Relaxed structures: LaYAl2O6

In LaYAl2O6, every Y atom was replaced by Sc, Lu or Bi. Each began in the structure of LaYAl2O6, and the atoms and the lattice relaxed within its symmetry.

LaScAl2O6 (R32), unstable to distortion according to a learned potential, relaxed in LDA (VASP):
{"group": "R32", "cell": {"a": 5.207, "c": 12.715}, "sites": [["Al", "6c", 0, 0, 0.2508], ["La", "3a", 0, 0, 0], ["O", "9d", 0, 0.4463, 0], ["O", "9e", 0, 0.5998, 0.5], ["Sc", "3b", 0, 0, 0.5]]}

LaLuAl2O6 (R32), unstable to distortion according to a learned potential, relaxed in LDA (VASP):
{"group": "R32", "cell": {"a": 5.244, "c": 12.685}, "sites": [["Al", "6c", 0, 0, 0.2502], ["La", "3a", 0, 0, 0], ["Lu", "3b", 0, 0, 0.5], ["O", "9d", 0, 0.4494, 0], ["O", "9e", 0, 0.583, 0.5]]}

LaBiAl2O6 (R32), relaxed in LDA (VASP):
{"group": "R32", "cell": {"a": 5.314, "c": 12.895}, "sites": [["Al", "6c", 0, 0, 0.2503], ["Bi", "3b", 0, 0, 0.5], ["La", "3a", 0, 0, 0], ["O", "9d", 0, 0.4577, 0], ["O", "9e", 0, 0.5503, 0.5]]}
